Relaxed structures: Pt5SSe8Te

In Pt5SSe8Te, every Pt atom was replaced by Ti, Zr or Sn. Each began in the structure of Pt5SSe8Te, and the atoms and the lattice relaxed within its symmetry.

Ti5SSe8Te (P3m1), relaxed in rev-vdW-DF2 (VASP):
{"group": "P3m1", "cell": {"a": 3.526, "c": 30.193}, "sites": [["S", "1a", 0, 0, 0.4457], ["Se", "1a", 0, 0, 0.0552], ["Se", "1a", 0, 0, 0.2533], ["Se", "1a", 0, 0, 0.6428], ["Se", "1a", 0, 0, 0.8569], ["Se", "1c", "2/3", "1/3", 0.151], ["Se", "1c", "2/3", "1/3", 0.3492], ["Se", "1c", "2/3", "1/3", 0.5404], ["Se", "1c", "2/3", "1/3", 0.9528], ["Te", "1c", "2/3", "1/3", 0.7454], ["Ti", "1b", "1/3", "2/3", 0.0041], ["Ti", "1b", "1/3", "2/3", 0.2022], ["Ti", "1b", "1/3", "2/3", 0.4018], ["Ti", "1b", "1/3", "2/3", 0.5915], ["Ti", "1b", "1/3", "2/3", 0.8078]]}

Zr5SSe8Te (P3m1), relaxed in rev-vdW-DF2 (VASP):
{"group": "P3m1", "cell": {"a": 3.764, "c": 30.923}, "sites": [["S", "1a", 0, 0, 0.4463], ["Se", "1a", 0, 0, 0.0551], ["Se", "1a", 0, 0, 0.2536], ["Se", "1a", 0, 0, 0.6448], ["Se", "1a", 0, 0, 0.8567], ["Se", "1c", "2/3", "1/3", 0.1504], ["Se", "1c", "2/3", "1/3", 0.3492], ["Se", "1c", "2/3", "1/3", 0.5414], ["Se", "1c", "2/3", "1/3", 0.9518], ["Te", "1c", "2/3", "1/3", 0.7439], ["Zr", "1b", "1/3", "2/3", 0.0036], ["Zr", "1b", "1/3", "2/3", 0.2021], ["Zr", "1b", "1/3", "2/3", 0.4017], ["Zr", "1b", "1/3", "2/3", 0.5929], ["Zr", "1b", "1/3", "2/3", 0.8066]]}

Sn5SSe8Te (P3m1), relaxed in rev-vdW-DF2 (VASP):
{"group": "P3m1", "cell": {"a": 3.864, "c": 30.705}, "sites": [["S", "1a", 0, 0, 0.4479], ["Se", "1a", 0, 0, 0.0563], ["Se", "1a", 0, 0, 0.2551], ["Se", "1a", 0, 0, 0.6433], ["Se", "1a", 0, 0, 0.8585], ["Se", "1c", "2/3", "1/3", 0.1507], ["Se", "1c", "2/3", "1/3", 0.3492], ["Se", "1c", "2/3", "1/3", 0.5387], ["Se", "1c", "2/3", "1/3", 0.9518], ["Sn", "1b", "1/3", "2/3", 0.0042], ["Sn", "1b", "1/3", "2/3", 0.2029], ["Sn", "1b", "1/3", "2/3", 0.401], ["Sn", "1b", "1/3", "2/3", 0.5906], ["Sn", "1b", "1/3", "2/3", 0.8064], ["Te", "1c", "2/3", "1/3", 0.7435]]}

Sn5SSe8Te (P3m1), held on the lattice of Pt5SSe8Te, relaxed in r2SCAN+D3(BJ) (VASP):
{"group": "P3m1", "cell": {"a": 3.745, "c": 26.002}, "sites": [["S", "1a", 0, 0, 0.4543], ["Se", "1a", 0, 0, 0.0626], ["Se", "1a", 0, 0, 0.2614], ["Se", "1a", 0, 0, 0.6491], ["Se", "1a", 0, 0, 0.865], ["Se", "1c", "2/3", "1/3", 0.1445], ["Se", "1c", "2/3", "1/3", 0.3439], ["Se", "1c", "2/3", "1/3", 0.5316], ["Se", "1c", "2/3", "1/3", 0.9457], ["Sn", "1b", "1/3", "2/3", 0.0042], ["Sn", "1b", "1/3", "2/3", 0.203], ["Sn", "1b", "1/3", "2/3", 0.4019], ["Sn", "1b", "1/3", "2/3", 0.5896], ["Sn", "1b", "1/3", "2/3", 0.8059], ["Te", "1c", "2/3", "1/3", 0.7373]]}

Sn5SSe8Te (P3m1), held on the lattice of Pt5SSe8Te, relaxed in rev-vdW-DF2 (VASP):
{"group": "P3m1", "cell": {"a": 3.798, "c": 24.789}, "sites": [["S", "1a", 0, 0, 0.4573], ["Se", "1a", 0, 0, 0.0663], ["Se", "1a", 0, 0, 0.2648], ["Se", "1a", 0, 0, 0.6518], ["Se", "1a", 0, 0, 0.8685], ["Se", "1c", "2/3", "1/3", 0.1414], ["Se", "1c", "2/3", "1/3", 0.341], ["Se", "1c", "2/3", "1/3", 0.5275], ["Se", "1c", "2/3", "1/3", 0.9427], ["Sn", "1b", "1/3", "2/3", 0.0047], ["Sn", "1b", "1/3", "2/3", 0.2033], ["Sn", "1b", "1/3", "2/3", 0.4021], ["Sn", "1b", "1/3", "2/3", 0.5884], ["Sn", "1b", "1/3", "2/3", 0.8062], ["Te", "1c", "2/3", "1/3", 0.7339]]}
